Computed properties of Sc4Hf4Bi3As (I4mm)

Sc4Hf4Bi3As was built from ScHfSb (P4/nmm) by replacing Sb by Bi, then replacing 25% of the Bi by As in an ordered pattern.

r2SCAN: meta-GGA DFT (VASP), gave the structure
HSE06: hybrid DFT (VASP), at the r2SCAN geometry
PBEsol: plane-wave DFT (VASP), relaxed for itself

Computing times, on virtual CPUs of a shared Intel Xeon server
Method | k-points | One run
r2SCAN (VASP) | 5×5×5 | not given
r2SCAN (GPAW) | 5×5×5 | 31 min on 8 CPUs
PBEsol (VASP) | 5×5×5 | not given
HSE06 (VASP) | 6×6×6 | not given
One run is the wall time to compute the 12-atom cell from scratch, at fixed geometry with those k-points, plus any analysis of its bands, orbitals and charges, which differs between methods. HSE06 (VASP) takes its exact exchange from every second k-point along each axis.

HSE06 tends to make a metal's bands too wide and its moments too large, so a GGA is often nearer to measurement. The density of states is a broadened average over interpolated bands, and can be 20% or more from the value at the Fermi level itself.

Formation energy (eV/atom): r2SCAN gives −0.577, PBEsol gives −0.546
Volume per atom (Å³): r2SCAN gives 23.00, PBEsol gives 22.32
Density of states within 0.4 eV of E_F (states/eV per atom): r2SCAN gives 0.75, HSE06 gives 0.57, PBEsol gives 0.81

It has no band gap in r2SCAN, and the states at the Fermi level are mainly Sc d and Hf d. It has none in HSE06 either.

At 0 K, the machine-learned potential PET-OMAD-S finds no imaginary vibration in a supercell of 48 atoms. Its r2SCAN energy of mixing from ScHfBi and ScHfAs in the P4/nmm structure is +30 meV/atom.

The crystal is tetragonal (I4mm). Its primitive cell in POSCAR format:
Sc4Hf4Bi3As
1.0
-4.2062 4.2062 0
-4.2062 -4.2062 0
4.2062 0 7.7989
Sc As Bi Hf
4 1 3 4
Direct
0.9325 0.9325 0.365
0.4157 0.4157 0.3315
0.5834 0.0834 0.6669
0.0834 0.5834 0.6669
0.1155 0.1155 0.7311
0.604 0.604 0.708
0.3916 0.8916 0.2832
0.8916 0.3916 0.2832
0.9982 0.9982 0.9911
0.4929 0.4929 0.9911
0.9982 0.4929 0.9911
0.4929 0.9982 0.9911